Relaxed structures: NiSiC

In NiSiC, every Si atom was replaced by Ge, Sn or Pb. Each began in the structure of NiSiC, and the atoms and the lattice relaxed within its symmetry.

NiSiC (F-43m), unstable to distortion according to a learned potential, relaxed in PBEsol (VASP):
{"group": "F-43m", "cell": {"a": 5.004}, "sites": [["C", "4d", 0.25, 0.25, 0.75], ["Ni", "4a", 0, 0, 0], ["Si", "4c", 0.25, 0.25, 0.25]]}

NiGeC (F-43m), held on the lattice of NiSiC, spin-polarized, relaxed in PBEsol (VASP):
{"group": "F-43m", "cell": {"a": 5.004}, "sites": [["C", "4d", 0.25, 0.25, 0.75], ["Ge", "4c", 0.25, 0.25, 0.25], ["Ni", "4a", 0, 0, 0]]}
